Relaxed structures: TiPtSi

In TiPtSi, every Ti atom was replaced by Zr, Hf or W. Each began in the structure of TiPtSi, and the atoms and the lattice relaxed within its symmetry.

WPtSi (Pnma), held on the lattice of TiPtSi, relaxed in PBE (VASP):
{"group": "Pnma", "cell": {"a": 6.368, "b": 3.816, "c": 7.398}, "sites": [["Pt", "4c", 0.1512, 0.25, 0.9231], ["Si", "4c", 0.2277, 0.75, 0.1245], ["W", "4c", 0.0248, 0.25, 0.355]]}
